Hf3NbO8 (Cmmm)

This crystal was derived from Hf3TiO8 (Cmmm; itself made from HfO2 by substitution) by replacing Ti by Nb.

How was it computed?
PBEsol: plane-wave DFT (VASP), gave the structure
MACE-MPA-0: machine-learned potential, relaxed for itself

Computing times, on virtual CPUs of a shared server
Method | k-points | One run
PBEsol (VASP) | 6×6×9 | 2.7 min on 2 CPUs
MACE-MPA-0 | n/a | under 1 s on 1 CPU
One run is the wall time to compute the 12-atom cell from scratch, at fixed geometry with those k-points, plus any analysis of its bands, orbitals and charges, which differs between methods.

A machine-learned potential finds that this structure, once disturbed, distorts and gains at least 19 meV per atom.

Where are the atoms?
Orthorhombic, Cmmm (No. 65), with a = 7.087 Å, b = 9.994 Å, c = 3.539 Å
O 8p (0.251, 0.125, 0), 4j (0, 0.377, 1/2), 4j (0, 0.126, 1/2)
Nb 2b (0, 1/2, 0)
Hf 2a (0, 0, 0), 4f (1/4, 1/4, 1/2)

What does the calculation predict?
Formation energy (eV/atom): PBEsol gives −3.312, MACE-MPA-0 gives −3.369
Volume per atom (Å³): PBEsol gives 10.44, MACE-MPA-0 gives 10.81
Bulk modulus (GPa): MACE-MPA-0 gives 266

It has no band gap in PBEsol, and the states at the Fermi level are mainly Nb d.

What is known of its stability?
At 0 K, MACE-MPA-0 finds it unstable, with imaginary vibration at the zone centre (down to 182i cm⁻¹).